Relaxed structures: Si2CGe

One point defect at a time was put into Si2CGe: Si vacancy (site 1 of 4); Si vacancy (site 2 of 4); Cu interstitial. The perfect cell has 32 atoms. Its lattice was held, and the atoms relaxed.

A neutral Si vacancy (site 1 of 4) in Si2CGe (P3m1), 32-atom cell, relaxed in PBEsol (GPAW):
{"group": "P3m1", "cell": {"a": 6.968, "c": 11.799}, "sites": [["C", "1a", 0, 0, 0.5972], ["C", "1a", 0, 0, 0.8984], ["C", "3d", 0.0016, 0.5008, 0.9015], ["C", "3d", 0.0018, 0.5009, 0.5936], ["Ge", "1b", "1/3", "2/3", 0.6493], ["Ge", "1c", "2/3", "1/3", 0.3483], ["Ge", "3d", 0.1306, 0.2613, 0.3571], ["Ge", "3d", 0.3246, 0.1623, 0.6446], ["Si", "1a", 0, 0, 0.06], ["Si", "1b", "1/3", "2/3", 0.8557], ["Si", "1c", "2/3", "1/3", 0.1485], ["Si", "3d", 0.005, 0.5025, 0.0637], ["Si", "3d", 0.0149, 0.5075, 0.4342], ["Si", "3d", 0.1656, 0.3311, 0.1547], ["Si", "3d", 0.3343, 0.1672, 0.8521]]}

A neutral Si vacancy (site 2 of 4) in Si2CGe (P3m1), 32-atom cell, relaxed in PBEsol (GPAW):
{"group": "P3m1", "cell": {"a": 6.968, "c": 11.799}, "sites": [["C", "1a", 0, 0, 0.6002], ["C", "1a", 0, 0, 0.8952], ["C", "3d", 0.0017, 0.5009, 0.5964], ["C", "3d", 0.004, 0.502, 0.9064], ["Ge", "1b", "1/3", "2/3", 0.6529], ["Ge", "1c", "2/3", "1/3", 0.3448], ["Ge", "3d", 0.1649, 0.3297, 0.3364], ["Ge", "3d", 0.3344, 0.1672, 0.6549], ["Si", "1a", 0, 0, 0.4418], ["Si", "1b", "1/3", "2/3", 0.8602], ["Si", "1c", "2/3", "1/3", 0.1455], ["Si", "3d", 0.0061, 0.503, 0.4371], ["Si", "3d", 0.0148, 0.5074, 0.0697], ["Si", "3d", 0.1259, 0.2517, 0.135], ["Si", "3d", 0.3225, 0.1613, 0.8632]]}

A neutral Cu interstitial in Si2CGe (P3m1), 32-atom cell, relaxed in PBEsol (GPAW):
33
Lattice="6.9679 0 0 -3.4839 6.0343 0 0 0 11.7987" pbc="T T T"
Si 1.742 2.984 0.683
Si 5.226 2.994 0.779
Si 0.03 6.006 0.818
Si 3.454 6.006 0.818
Si 0.019 2.005 1.756
Si 3.465 2.005 1.756
Si 1.742 4.937 1.798
Si -1.742 5.009 1.769
Ge -0.006 1.987 4.12
Ge 3.49 1.987 4.12
Ge 1.742 4.858 4.118
Ge -1.742 5.017 4.122
Si 0.055 5.983 5.138
Si 3.429 5.983 5.138
Si 5.226 3.003 5.201
Si 1.742 2.889 5.309
C 0.054 5.977 7.01
C 3.429 5.977 7.01
C 5.226 3.011 7.084
C 1.742 3.127 7.142
Ge 1.742 0.539 7.672
Ge 5.226 1 7.734
Ge -0.022 4.042 7.732
Ge 3.506 4.042 7.732
Cu 1.742 2.358 9.029
Si 1.742 0.301 10.026
Si 5.226 1.019 10.184
Si -0.006 4.111 10.158
Si 3.49 4.111 10.158
C -1.742 3.047 10.672
C 1.742 3.396 10.671
C 0.033 5.991 10.717
C 3.451 5.991 10.717
